V3GaC (Pm-3m)

V3GaC was built from Ti3GaC (Pm-3m) by replacing Ti by V.

Our DFT code relaxed the cell in r2SCAN, with our DFT code's soft PAW datasets, plane waves to 500 eV, Gaussian smearing of 0.1 eV. A copy was also relaxed with the hybrid HSE06 (our DFT code).

Computing times, on virtual CPUs of a shared AMD EPYC server
Method | k-points | One run
r2SCAN (our DFT code) | 9×9×9 | 29 s on 1 CPU
r2SCAN (VASP) | 9×9×9 | not given
r2SCAN+SOC (VASP) | 9×9×9 | not given
MS-B86bl (VASP) | 9×9×9 | not given
TPSS (VASP) | 9×9×9 | not given
HSE06 (our DFT code) | 7×7×7 | 24 s on 4 CPUs
PBEsol+DMFT (w2dynamics) | 16×16×16 | not given
One run is the wall time to compute the 5-atom cell from scratch, at fixed geometry with those k-points, plus any analysis of its bands, orbitals and charges, which differs between methods. DMFT's k-points and times are for primitive cells, which can have fewer atoms, and one run covers its bands and all the iterations of its loop.

A machine-learned potential finds that this structure, once disturbed, distorts and gains at least 43 meV per atom. r2SCAN: This metal's shear constants change too much with the k-mesh or smearing to give. r2SCAN tends to overstate a metal's moments. The formation energy's elemental references include diamond-cubic C. HSE06 tends to make a metal's bands too wide and its moments too large, so a GGA is often nearer to measurement. Bulk V3GaC was computed with parallel spins. At its relaxed geometry under PBEsol, the lower of two antiparallel starts ends within 15 meV per magnetic atom, so the true order is left open. That test may not hold for r2SCAN, which finds much larger moments.

Property | r2SCAN | HSE06
Formation energy (eV/atom) | −0.372 | n/a
Spin moment per atom (μB) | 0.62 | 1.05
Volume per atom (Å³) | 12.60 | n/a
Bulk modulus (GPa) | 204 | n/a

It has no band gap in r2SCAN, and the states at the Fermi level are mainly V d. It has none in HSE06 either. In VASP, r2SCAN gives a bulk modulus of 158 GPa. All-electron LDA (VWN) in the program FLEUR disagrees on the spin moment per atom, giving 0.00 μB. PBEsol in the program VASP disagrees on the spin moment per atom, giving 0.28 μB. RPA@PBEsol in the program VASP has no result, as its orbitals don't keep the cell's spin state. Dynamical mean-field theory (PBEsol+DMFT in w2dynamics; U = 4.9 eV and J = 0.64 eV on V d) describes the paramagnet at 600 K. Such results depend on U and J. The paramagnet is a Fermi liquid. It has a mass enhancement of 1.5 and no large unscreened d moment.

At 0 K, PBEsol in the program VASP finds no imaginary vibration at the zone centre, though the machine-learned potential PET-OMat-S finds it unstable, with imaginary vibration in a supercell of 40 atoms (down to 102i cm⁻¹).

The crystal is cubic (Pm-3m). Its primitive cell in extended XYZ format, in Å:
5
Lattice="-3.9787 0 0 0 -3.9787 0 0 0 3.9787" pbc="T T T"
C -1.989 -1.989 1.989
V 0 -1.989 1.989
V -1.989 0 1.989
V -1.989 -1.989 0
Ga 0 0 0